K2Co6O7 (Pnnm)

The starting structure is that of K2Zn6O7 (P42nm), with Zn replaced by Co.

Method
VASP relaxed the atoms and the lattice in PBE+U, with PBE PAW potentials (O, K_sv, Co), a 520 eV cutoff, Gaussian smearing of 0.05 eV, U = 3.32 eV on Co d and 2×2×7 k-points along the computed cell's own vectors. r2SCAN was run once at that geometry, with no U, from the same starting spins. The spins are collinear and spin–orbit coupling is left out, so no moment has an orbital part. An atom's moment is the part within a sphere round it, so the atoms' moments needn't add up to the cell's. In a test, such moments on V to Ni lay typically 0.2 to 0.4 μB from measured ordered moments. In a test, a search of spin orders like the one below ended with antiparallel spins for three in four known antiferromagnets, and with parallel ones for seven in eight ferromagnets.

Computing times, on virtual CPUs of a shared Intel Xeon server
Method | k-points | Work | Runs | Total CPU time
PBE+U (VASP) | 2×2×7 | 1 cell of 30 atoms, relaxed | 13 | 27 h
r2SCAN (VASP) | 2×2×7 | 1 cell of 30 atoms, fixed geometry | 1 | 2.9 h
A total includes any relaxation, mostly from another method's geometry, and further runs for band edges, spin states, other properties or references, whose cells and meshes can differ.

The PBE+U formation energy is against the pure elements, each relaxed by the same method but with no U on Co. It includes the fitted corrections of Wang et al. (2021) that the Materials Project uses: −0.687 eV for each O and −1.638 eV for each Co. In a test on known compounds, such values lay typically 0.05 eV per atom from measured enthalpies, and over 0.18 in one case of ten. It doesn't show whether the crystal is stable against other compounds.

Results
Property | Method and value
Net spin moment of the 30-atom cell | PBE+U gives 0.00 μB, r2SCAN gives 0.00 μB
Formation energy | PBE+U gives −1.334 eV/atom
Volume | PBE+U gives 13.47 Å³ per atom

In PBE+U the state given has antiparallel spins that cancel, and a gap at the computed k-points. Its spins started with sizes of 4 μB on Co. The crystal was first relaxed from a start with parallel spins, and two other patterns of signs were then tried at that geometry. The lower lay 50 meV per atom of Co below the first state, so it was relaxed in its turn and is the one given. The first had parallel spins, with a net moment of 36.00 μB for this cell. An order that wasn't tried may lie lower. The relaxation kept the symmetry of the atoms and their starting spins. Any distortions of under 0.02 Å were then averaged out. The crystal started in the space group P42nm and ended in Pnnm. That change may belong to this one state at 0 K, and need not be seen in a sample.

Structure
The crystal is orthorhombic (Pnnm). Its 30-atom cell in POSCAR format:
K2Co6O7
1.0
10.8713 0 0
0 11.0107 0
0 0 3.3754
O K Co
14 4 12
Direct
0.9999 0.3293 0.5009
0.1989 0.4908 0.0009
0.3011 0.9908 0.5009
0.8011 0.5092 0.0009
0.6946 0.3124 0.5009
0.5 0.5 0.0009
0.1946 0.1876 0.0009
0.3054 0.6876 0.5009
0.8054 0.8124 0.0009
0.0001 0.6707 0.5009
0.5001 0.8293 0.0009
0 0 0.5009
0.6989 0.0092 0.5009
0.4999 0.1707 0.0009
0.3701 0.347 0.5009
0.8701 0.153 0.0009
0.6299 0.653 0.5009
0.1299 0.847 0.0009
0.5954 0.1585 0.5009
0.0954 0.3415 0.0009
0.8605 0.8984 0.5009
0.1499 0.578 0.5009
0.6395 0.3984 0.0009
0.9046 0.6585 0.0009
0.1395 0.1016 0.5009
0.3501 0.078 0.0009
0.3605 0.6016 0.0009
0.4046 0.8415 0.5009
0.6499 0.922 0.0009
0.8501 0.422 0.5009

Spin moments in μB, in the same order of atoms:
PBE+U: 0.05 0.09 −0.09 −0.09 0.08 0.00 0.08 −0.08 −0.08 −0.05 −0.05 0.00 0.09 0.05 0.00 0.00 0.00 0.00 2.63 2.63 −2.61 2.63 2.61 −2.63 2.61 −2.63 −2.61 −2.63 2.63 −2.63
r2SCAN: 0.06 0.14 −0.14 −0.14 0.12 0.00 0.12 −0.12 −0.12 −0.06 −0.06 0.00 0.14 0.06 0.00 0.00 0.00 0.00 2.54 2.54 −2.52 2.54 2.52 −2.54 2.52 −2.54 −2.52 −2.54 2.54 −2.54